Relaxed structures: BaVO3Cl

In BaVO3Cl, one Cl atom in 8 was replaced by S, Se or I. All runs used one cell of 48 atoms, in which the atoms and the lattice relaxed.

BaVO3Cl (Pnma), relaxed in HSE06:
{"group": "Pnma", "cell": {"a": 10.543, "b": 5.259, "c": 7.443}, "sites": [["Ba", "4c", 0.1941, 0.25, 0.0995], ["Cl", "4c", 0.1058, 0.75, 0.9269], ["O", "4c", 0.1374, 0.25, 0.7144], ["O", "8d", 0.0933, 0.5065, 0.4089], ["V", "4c", 0.0413, 0.25, 0.549]]}

BaVO3Cl (Pnma), relaxed in PBEsol:
{"group": "Pnma", "cell": {"a": 10.39, "b": 5.239, "c": 7.295}, "sites": [["Ba", "4c", 0.1954, 0.25, 0.0968], ["Cl", "4c", 0.1043, 0.75, 0.9248], ["O", "4c", 0.1444, 0.25, 0.7178], ["O", "8d", 0.0946, 0.5082, 0.4049], ["V", "4c", 0.0433, 0.25, 0.549]]}

BaVO3Cl (Pnma), relaxed in r2SCAN:
{"group": "Pnma", "cell": {"a": 10.516, "b": 5.271, "c": 7.387}, "sites": [["Ba", "4c", 0.1957, 0.25, 0.0972], ["Cl", "4c", 0.1044, 0.75, 0.9251], ["O", "4c", 0.1429, 0.25, 0.7143], ["O", "8d", 0.0932, 0.5073, 0.4058], ["V", "4c", 0.0428, 0.25, 0.5485]]}

S substituting for Cl in BaVO3Cl (Pnma), 1 in 8, spin-polarized, relaxed in HSE06:
48
Lattice="-0.0046 5.2542 7.4547 -0.0046 -5.2542 7.4547 10.5696 0 -0.0066" pbc="T T T"
O 6.304 -0.053 0.617
O 9.112 -1.27 2.128
S 4.271 1.314 2.906
Ba 7.41 1.314 2.929
O 0.986 -0.035 3.041
V 10.128 -1.308 3.358
V 0.465 1.314 4.088
Cl 6.377 -1.276 4.249
O 9.557 -2.658 4.388
O 9.61 0.038 4.417
O 9.61 2.59 4.417
Ba 3.218 -1.272 4.512
O 1.51 1.314 5.298
O 6.651 -3.941 5.802
O 6.74 1.314 5.889
Ba 8.5 -1.278 6.696
Ba 8.5 3.905 6.696
O 4.275 -2.653 6.795
O 4.295 0.032 6.812
O 4.295 2.595 6.812
Cl 1.105 -1.285 6.915
Cl 1.105 3.912 6.915
V 5.696 -3.941 7.075
V 5.72 1.314 7.116
V 4.858 -1.322 7.842
V 4.858 3.949 7.842
Cl 9.427 -3.941 7.903
Cl 9.447 1.314 8.045
O 6.3 -2.575 8.072
Ba 2.007 -3.941 8.15
O 6.27 -0.029 8.159
Ba 2.051 1.314 8.237
O 6.27 2.656 8.159
O 3.878 -1.334 9.107
O 3.878 3.961 9.107
O 9.107 -1.357 9.583
O 0.982 -2.593 10.496
O 0.965 -0.037 10.512
Ba 7.292 1.314 10.457
O 0.965 2.664 10.512
Cl 4.117 1.314 10.698
V 10.123 -1.319 10.812
V 0.401 1.314 11.55
Cl 6.373 -1.351 11.704
O 9.553 0.031 11.843
Ba 3.213 -1.355 11.967
O 1.402 1.314 12.79
O 4.27 0.025 14.25

S substituting for Cl in BaVO3Cl (Pnma), 1 in 8, spin-polarized, relaxed in PBEsol:
48
Lattice="-0.0037 5.2339 7.2951 -0.0037 -5.2339 7.2951 10.4257 0 -0.0053" pbc="T T T"
O 6.244 -0.064 0.635
O 8.915 -1.267 2.057
S 4.227 1.308 2.81
O 0.983 -0.043 2.945
Ba 7.318 1.308 2.903
V 9.969 -1.304 3.286
V 0.477 1.308 3.999
Cl 6.271 -1.274 4.174
O 9.417 -2.658 4.325
Ba 3.162 -1.262 4.387
O 9.464 0.046 4.352
O 9.464 2.571 4.352
O 1.557 1.308 5.211
O 6.64 -3.925 5.658
O 6.698 1.308 5.731
O 4.215 -2.65 6.616
Ba 8.373 -1.279 6.576
Ba 8.373 3.896 6.576
O 4.211 0.038 6.661
O 4.211 2.579 6.661
Cl 1.073 -1.286 6.75
Cl 1.073 3.903 6.75
V 5.647 -3.925 6.933
V 5.654 1.308 6.969
V 4.776 -1.325 7.683
V 4.776 3.942 7.683
Cl 9.314 -3.925 7.757
O 6.24 -2.553 7.93
Cl 9.329 1.308 7.882
Ba 1.993 -3.925 7.957
O 6.201 -0.039 8.014
Ba 2.023 1.308 8.022
O 6.201 2.656 8.014
O 3.769 -1.372 8.959
O 3.769 3.989 8.959
O 8.911 -1.349 9.352
O 0.98 -2.574 10.24
O 0.967 -0.047 10.251
Ba 7.209 1.308 10.25
O 0.967 2.664 10.251
Cl 4.076 1.308 10.428
V 9.965 -1.313 10.581
V 0.423 1.308 11.296
Cl 6.267 -1.343 11.469
O 9.414 0.041 11.62
Ba 3.158 -1.355 11.682
O 1.466 1.308 12.531
O 4.212 0.033 13.911

S substituting for Cl in BaVO3Cl (Pnma), 1 in 8, spin-polarized, relaxed in r2SCAN:
48
Lattice="-0.0063 5.2681 7.3886 -0.0063 -5.2681 7.3886 10.5449 0 -0.0091" pbc="T T T"
O 6.292 -0.057 0.64
O 9.034 -1.281 2.104
S 4.265 1.317 2.89
Ba 7.401 1.317 2.935
O 0.979 -0.039 2.994
V 10.088 -1.313 3.328
V 0.47 1.317 4.051
Cl 6.346 -1.286 4.224
O 9.54 -2.671 4.371
Ba 3.192 -1.282 4.446
O 9.58 0.041 4.395
O 9.58 2.593 4.395
O 1.543 1.317 5.261
O 6.706 -3.951 5.757
O 6.772 1.317 5.826
O 4.271 -2.665 6.707
Ba 8.463 -1.288 6.655
O 4.28 0.035 6.729
O 4.28 2.599 6.729
Ba 8.463 3.922 6.655
Cl 1.085 -1.294 6.84
Cl 1.085 3.928 6.84
V 5.704 -3.951 7.02
V 5.717 1.317 7.05
V 4.829 -1.327 7.768
V 4.829 3.961 7.768
Cl 9.418 -3.951 7.855
O 6.285 -2.577 8.029
Cl 9.437 1.317 7.978
Ba 2.016 -3.951 8.065
O 6.253 -0.033 8.103
Ba 2.058 1.317 8.132
O 6.253 2.667 8.103
O 3.81 -1.348 9.027
O 3.81 3.982 9.027
O 9.028 -1.353 9.492
O 0.972 -2.595 10.383
O 0.962 -0.041 10.393
Ba 7.295 1.317 10.376
O 0.962 2.676 10.393
Cl 4.126 1.317 10.573
V 10.081 -1.321 10.717
V 0.421 1.317 11.44
Cl 6.34 -1.348 11.613
Ba 3.185 -1.352 11.834
O 9.534 0.037 11.759
O 1.465 1.317 12.671
O 4.265 0.031 14.096

Se substituting for Cl in BaVO3Cl (Pnma), 1 in 8, spin-polarized, relaxed in HSE06:
48
Lattice="-0.005 5.2594 7.4686 -0.005 -5.2594 7.4686 10.6006 0 -0.0073" pbc="T T T"
O 6.324 -0.059 0.606
O 9.145 -1.257 2.133
Se 4.296 1.315 2.935
Ba 7.491 1.315 2.926
O 0.986 -0.037 3.055
V 10.159 -1.306 3.364
V 0.47 1.315 4.101
Cl 6.405 -1.277 4.251
O 9.59 -2.662 4.388
O 9.641 0.038 4.427
O 9.641 2.592 4.427
Ba 3.216 -1.325 4.552
O 1.501 1.315 5.321
O 6.641 -3.945 5.808
O 6.771 1.315 5.906
Ba 8.512 -1.267 6.703
Ba 8.512 3.897 6.703
O 4.278 -2.655 6.819
O 4.313 0.031 6.822
O 4.313 2.598 6.822
Cl 1.096 -1.283 6.933
Cl 1.096 3.913 6.933
V 5.704 -3.945 7.095
V 5.741 1.315 7.125
Cl 9.442 -3.945 7.88
V 4.873 -1.319 7.856
V 4.873 3.948 7.856
Ba 1.977 -3.945 8.145
O 6.319 -2.571 8.075
Cl 9.474 1.315 8.071
O 6.29 -0.026 8.17
Ba 2.062 1.315 8.248
O 6.29 2.656 8.17
O 3.9 -1.316 9.124
O 3.9 3.946 9.124
O 9.14 -1.372 9.602
O 0.981 -2.593 10.524
O 0.965 -0.035 10.528
Ba 7.31 1.315 10.477
O 0.965 2.665 10.528
Cl 4.136 1.315 10.711
V 10.154 -1.324 10.833
V 0.403 1.315 11.562
Cl 6.4 -1.353 11.719
O 9.585 0.032 11.857
Ba 3.211 -1.304 12.021
O 1.412 1.315 12.8
O 4.273 0.026 14.287

Se substituting for Cl in BaVO3Cl (Pnma), 1 in 8, spin-polarized, relaxed in PBEsol:
48
Lattice="-0.0011 5.2413 7.3006 -0.0011 -5.2413 7.3006 10.4556 0 -0.0017" pbc="T T T"
O 6.264 -0.07 0.63
O 8.951 -1.251 2.059
Se 4.252 1.31 2.852
Ba 7.401 1.31 2.899
O 0.988 -0.046 2.954
V 10.002 -1.302 3.29
V 0.486 1.31 4.007
Cl 6.296 -1.274 4.172
O 9.448 -2.661 4.322
Ba 3.161 -1.323 4.42
O 9.499 0.046 4.36
O 9.499 2.574 4.36
O 1.549 1.31 5.231
O 6.629 -3.931 5.659
O 6.724 1.31 5.737
O 4.22 -2.653 6.638
Ba 8.387 -1.268 6.58
Ba 8.387 3.889 6.58
O 4.228 0.037 6.666
O 4.228 2.584 6.666
Cl 1.065 -1.285 6.762
Cl 1.065 3.906 6.762
V 5.655 -3.931 6.95
V 5.672 1.31 6.969
Cl 9.332 -3.931 7.723
V 4.796 -1.322 7.693
V 4.796 3.942 7.693
Ba 1.967 -3.931 7.943
O 6.262 -2.551 7.93
Cl 9.358 1.31 7.903
O 6.223 -0.034 8.016
Ba 2.036 1.31 8.022
O 6.223 2.655 8.016
O 3.799 -1.358 8.978
O 3.799 3.979 8.978
O 8.949 -1.37 9.36
O 0.987 -2.575 10.255
O 0.97 -0.044 10.252
Ba 7.23 1.31 10.262
O 0.97 2.665 10.252
Cl 4.099 1.31 10.425
V 10.001 -1.319 10.591
V 0.425 1.31 11.293
Cl 6.295 -1.347 11.473
O 9.447 0.041 11.622
Ba 3.16 -1.298 11.72
O 1.479 1.31 12.525
O 4.219 0.033 13.939

Se substituting for Cl in BaVO3Cl (Pnma), 1 in 8, spin-polarized, relaxed in r2SCAN:
48
Lattice="-0.0045 5.2744 7.4002 -0.0045 -5.2744 7.4002 10.5782 0 -0.0065" pbc="T T T"
O 6.314 -0.063 0.631
O 9.072 -1.267 2.11
Se 4.292 1.319 2.929
Ba 7.482 1.319 2.933
O 0.982 -0.041 3.007
V 10.123 -1.311 3.336
V 0.477 1.319 4.062
Cl 6.374 -1.287 4.226
O 9.575 -2.674 4.372
O 9.616 0.041 4.405
O 9.616 2.596 4.405
Ba 3.189 -1.34 4.481
O 1.534 1.319 5.283
O 6.698 -3.956 5.762
O 6.801 1.319 5.84
O 4.277 -2.668 6.733
Ba 8.481 -1.277 6.663
O 4.299 0.034 6.741
O 4.299 2.603 6.741
Ba 8.481 3.915 6.663
Cl 1.079 -1.293 6.857
Cl 1.079 3.93 6.857
V 5.716 -3.956 7.04
V 5.739 1.319 7.058
Cl 9.44 -3.956 7.832
V 4.848 -1.324 7.782
V 4.848 3.961 7.782
O 6.309 -2.574 8.031
Cl 9.468 1.319 8.004
Ba 1.993 -3.956 8.059
O 6.276 -0.03 8.112
Ba 2.072 1.319 8.139
O 6.276 2.667 8.112
O 3.837 -1.332 9.048
O 3.837 3.97 9.048
O 9.068 -1.37 9.51
O 0.978 -2.596 10.407
O 0.966 -0.039 10.405
Ba 7.32 1.319 10.395
O 0.966 2.677 10.405
Cl 4.15 1.319 10.58
V 10.119 -1.326 10.736
V 0.423 1.319 11.448
Cl 6.37 -1.35 11.626
O 9.571 0.037 11.772
Ba 3.185 -1.297 11.882
O 1.476 1.319 12.676
O 4.273 0.031 14.133

I substituting for Cl in BaVO3Cl (Pnma), 1 in 8, relaxed in HSE06:
48
Lattice="0.0043 5.2768 7.5047 0.0043 -5.2768 7.5047 10.6438 0 0.0061" pbc="T T T"
O 6.312 -0.051 0.669
O 9.203 -1.286 2.157
Ba 7.543 1.319 2.98
O 0.973 -0.037 3.091
I 4.22 1.319 3.249
V 10.211 -1.309 3.393
V 0.431 1.319 4.137
Cl 6.498 -1.334 4.3
O 9.671 -2.675 4.423
O 9.65 0.033 4.444
O 9.65 2.605 4.444
Ba 3.225 -1.513 4.611
O 1.402 1.319 5.394
O 6.703 -3.958 5.907
O 6.823 1.319 5.909
Ba 8.548 -1.287 6.745
Ba 8.548 3.925 6.745
O 4.363 0.031 6.802
O 4.363 2.608 6.802
O 4.304 -2.676 6.873
Cl 1.099 -1.309 6.97
Cl 1.099 3.947 6.97
V 5.784 1.319 7.121
V 5.741 -3.958 7.175
V 4.894 -1.298 7.872
V 4.894 3.937 7.872
Cl 9.487 -3.958 7.963
Cl 9.527 1.319 8.085
Ba 1.967 -3.958 8.2
O 6.316 -2.588 8.174
O 6.327 -0.023 8.172
Ba 2.096 1.319 8.24
O 6.327 2.662 8.172
O 3.887 -1.231 9.102
O 3.887 3.87 9.102
O 9.207 -1.352 9.662
Ba 7.402 1.319 10.506
O 0.977 -2.602 10.595
O 0.994 -0.027 10.563
O 0.994 2.665 10.563
Cl 4.244 1.319 10.679
V 10.215 -1.329 10.898
V 0.446 1.319 11.596
Cl 6.502 -1.305 11.805
O 9.676 0.037 11.927
Ba 3.229 -1.126 12.116
O 1.491 1.319 12.82
O 4.308 0.038 14.377

I substituting for Cl in BaVO3Cl (Pnma), 1 in 8, relaxed in PBEsol:
48
Lattice="0.0118 5.2656 7.3196 0.0118 -5.2656 7.3196 10.491 0 0.0166" pbc="T T T"
O 6.239 -0.061 0.694
O 9.006 -1.271 2.08
Ba 7.454 1.316 2.939
O 0.986 -0.048 2.984
I 4.176 1.316 3.172
V 10.048 -1.304 3.319
V 0.461 1.316 4.031
Cl 6.383 -1.328 4.217
O 9.515 -2.677 4.347
O 9.511 0.043 4.377
O 9.511 2.59 4.377
Ba 3.172 -1.513 4.455
O 1.463 1.316 5.294
O 6.677 -3.949 5.736
O 6.794 1.316 5.736
Ba 8.422 -1.284 6.619
O 4.288 0.039 6.616
O 4.288 2.594 6.616
Ba 8.422 3.917 6.619
O 4.234 -2.68 6.689
Cl 1.074 -1.307 6.779
Cl 1.074 3.94 6.779
V 5.685 -3.949 7.012
V 5.723 1.316 6.953
V 4.81 -1.295 7.691
V 4.81 3.928 7.691
Cl 9.375 -3.949 7.776
Cl 9.416 1.316 7.918
Ba 1.96 -3.949 7.967
O 6.25 -2.572 8.013
O 6.257 -0.031 8.01
Ba 2.087 1.316 8.007
O 6.257 2.664 8.01
O 3.774 -1.23 8.929
O 3.774 3.863 8.929
O 9.018 -1.362 9.399
O 0.998 -2.585 10.303
O 1.001 -0.036 10.265
Ba 7.315 1.316 10.29
O 1.001 2.669 10.265
Cl 4.216 1.316 10.392
V 10.06 -1.329 10.638
V 0.464 1.316 11.301
Cl 6.395 -1.305 11.537
O 9.527 0.044 11.667
Ba 3.184 -1.119 11.774
O 1.546 1.316 12.523
O 4.245 0.047 14.009

I substituting for Cl in BaVO3Cl (Pnma), 1 in 8, relaxed in r2SCAN:
48
Lattice="0.0088 5.2963 7.4235 0.0088 -5.2963 7.4235 10.6187 0 0.0124" pbc="T T T"
O 6.299 -0.056 0.691
O 9.131 -1.285 2.133
O 0.979 -0.043 3.037
Ba 7.54 1.324 2.975
I 4.223 1.324 3.216
V 10.173 -1.313 3.367
V 0.453 1.324 4.088
Cl 6.466 -1.339 4.274
O 9.646 -2.688 4.4
O 9.634 0.038 4.426
O 9.634 2.61 4.426
Ba 3.204 -1.519 4.523
O 1.455 1.324 5.346
O 6.751 -3.972 5.843
O 6.864 1.324 5.844
Ba 8.52 -1.293 6.704
O 4.356 0.034 6.709
O 4.356 2.614 6.709
Ba 8.52 3.941 6.704
O 4.3 -2.691 6.783
Cl 1.086 -1.314 6.879
Cl 1.086 3.962 6.879
V 5.751 -3.972 7.108
V 5.789 1.324 7.052
V 4.869 -1.303 7.788
V 4.869 3.951 7.788
Cl 9.486 -3.972 7.891
Cl 9.526 1.324 8.022
Ba 1.985 -3.972 8.086
O 6.308 -2.592 8.114
O 6.314 -0.027 8.112
Ba 2.113 1.324 8.127
O 6.314 2.675 8.112
O 3.824 -1.235 9.014
O 3.824 3.883 9.014
O 9.14 -1.363 9.556
O 0.995 -0.031 10.423
Ba 7.405 1.324 10.425
O 0.995 2.679 10.423
O 0.988 -2.605 10.461
Cl 4.262 1.324 10.543
V 10.182 -1.336 10.79
V 0.461 1.324 11.463
Cl 6.475 -1.309 11.698
O 9.655 0.04 11.824
Ba 3.212 -1.129 11.947
O 1.541 1.324 12.682
O 4.309 0.043 14.206
